Relaxed structures: AlAsO4

A uniaxial stress strained AlAsO4 along [0001]. Positive strain is tensile. The atoms and the rest of the lattice relaxed, so that the only stress is the imposed one.

AlAsO4 (P3121), -1.6% uniaxial strain along [0001], relaxed in PBE (Quantum ESPRESSO):
{"group": "P3_121", "cell": {"a": 5.162, "c": 11.302}, "sites": [["Al", "3a", 0, 0.4592, "2/3"], ["As", "3b", 0, 0.4582, "1/6"], ["O", "6c", 0.1116, 0.7065, 0.2825], ["O", "6c", 0.1191, 0.7153, 0.7862]]}

AlAsO4 (P3121), -0.8% uniaxial strain along [0001], relaxed in PBE (Quantum ESPRESSO):
{"group": "P3_121", "cell": {"a": 5.151, "c": 11.394}, "sites": [["Al", "3a", 0, 0.46, "2/3"], ["As", "3b", 0, 0.4588, "1/6"], ["O", "6c", 0.112, 0.707, 0.2818], ["O", "6c", 0.1193, 0.7153, 0.7859]]}

AlAsO4 (P3121), +0.8% uniaxial strain along [0001], relaxed in PBE (Quantum ESPRESSO):
{"group": "P3_121", "cell": {"a": 5.129, "c": 11.578}, "sites": [["Al", "3a", 0, 0.4617, "2/3"], ["As", "3b", 0, 0.46, "1/6"], ["O", "6c", 0.1133, 0.7083, 0.2804], ["O", "6c", 0.1201, 0.7154, 0.785]]}

AlAsO4 (P3121), +1.6% uniaxial strain along [0001], relaxed in PBE (Quantum ESPRESSO):
{"group": "P3_121", "cell": {"a": 5.12, "c": 11.669}, "sites": [["Al", "3a", 0, 0.4626, "2/3"], ["As", "3b", 0, 0.4607, "1/6"], ["O", "6c", 0.1141, 0.7091, 0.2796], ["O", "6c", 0.1206, 0.7157, 0.7845]]}

AlAsO4 (P3121), +1.6% uniaxial strain along [0001], other dimensions held, relaxed in PBE (Quantum ESPRESSO):
{"group": "P3_121", "cell": {"a": 5.14, "c": 11.669}, "sites": [["Al", "3a", 0, 0.4634, "2/3"], ["As", "3b", 0, 0.4618, "1/6"], ["O", "6c", 0.1165, 0.7109, 0.2792], ["O", "6c", 0.1233, 0.7176, 0.7839]]}
